Relaxed structures: Cs3KRb2Cl3Br3

Biaxial strain was applied to Cs3KRb2Cl3Br3 in the (010) plane. Positive strain is tensile. Indices refer to the conventional cell of the ordered crystal (Cmm2). On the tetragonal axes of the simpler crystal in which K and Rb aren't told apart, (010) is of the type {110}. The atoms and the rest of the lattice relaxed, so that the only stress is the imposed one.

Cs3KRb2Cl3Br3 (Cmm2), relaxed in PBE (VASP):
{"group": "Cmm2", "cell": {"a": 5.902, "b": 17.701, "c": 8.382}, "sites": [["Br", "2b", 0, 0.5, 0.2359], ["Br", "4e", 0, 0.1649, 0.2373], ["Cl", "2b", 0, 0.5, 0.7626], ["Cl", "4e", 0, 0.1651, 0.7599], ["Cs", "2a", 0, 0, 0.5123], ["Cs", "4e", 0, 0.3335, 0.5078], ["K", "2a", 0, 0, 0.998], ["Rb", "4e", 0, 0.3341, 0.9906]]}

Cs3KRb2Cl3Br3 (Cmm2), +1.2% biaxial strain in the (010) plane, relaxed in PBE (VASP):
{"group": "Cmm2", "cell": {"a": 5.973, "b": 17.524, "c": 8.482}, "sites": [["Br", "2b", 0, 0.5, 0.7642], ["Br", "4e", 0, 0.1648, 0.7627], ["Cl", "2b", 0, 0.5, 0.2385], ["Cl", "4e", 0, 0.1651, 0.2398], ["Cs", "2a", 0, 0, 0.4874], ["Cs", "4e", 0, 0.3335, 0.4923], ["K", "2a", 0, 0, 0.0013], ["Rb", "4e", 0, 0.334, 0.0095]]}

Cs3KRb2Cl3Br3 (Cmm2), +2.4% biaxial strain in the (010) plane, relaxed in PBE (VASP):
{"group": "Cmm2", "cell": {"a": 6.044, "b": 17.349, "c": 8.583}, "sites": [["Br", "2b", 0, 0.5, 0.2356], ["Br", "4e", 0, 0.1647, 0.2374], ["Cl", "2b", 0, 0.5, 0.7601], ["Cl", "4e", 0, 0.1651, 0.7607], ["Cs", "2a", 0, 0, 0.5133], ["Cs", "4e", 0, 0.3335, 0.5073], ["K", "2a", 0, 0, 0.9998], ["Rb", "4e", 0, 0.334, 0.9902]]}

Cs3KRb2Cl3Br3 (Cmm2), +3.6% biaxial strain in the (010) plane, relaxed in PBE (VASP):
{"group": "Cmm2", "cell": {"a": 6.115, "b": 17.178, "c": 8.684}, "sites": [["Br", "2b", 0, 0.5, 0.2353], ["Br", "4e", 0, 0.1646, 0.2375], ["Cl", "2b", 0, 0.5, 0.7586], ["Cl", "4e", 0, 0.165, 0.7613], ["Cs", "2a", 0, 0, 0.5141], ["Cs", "4e", 0, 0.3335, 0.5069], ["K", "2a", 0, 0, 0.0009], ["Rb", "4e", 0, 0.334, 0.9898]]}

Cs3KRb2Cl3Br3 (Cmm2), +3.6% biaxial strain in the (010) plane, other dimensions held, relaxed in PBE (VASP):
{"group": "Cmm2", "cell": {"a": 6.115, "b": 17.701, "c": 8.684}, "sites": [["Br", "2b", 0, 0.5, 0.2348], ["Br", "4e", 0, 0.1644, 0.2374], ["Cl", "2b", 0, 0.5, 0.757], ["Cl", "4e", 0, 0.1657, 0.7583], ["Cs", "2a", 0, 0, 0.5182], ["Cs", "4e", 0, 0.3336, 0.5056], ["K", "2a", 0, 0, 0.0088], ["Rb", "4e", 0, 0.3343, 0.9892]]}
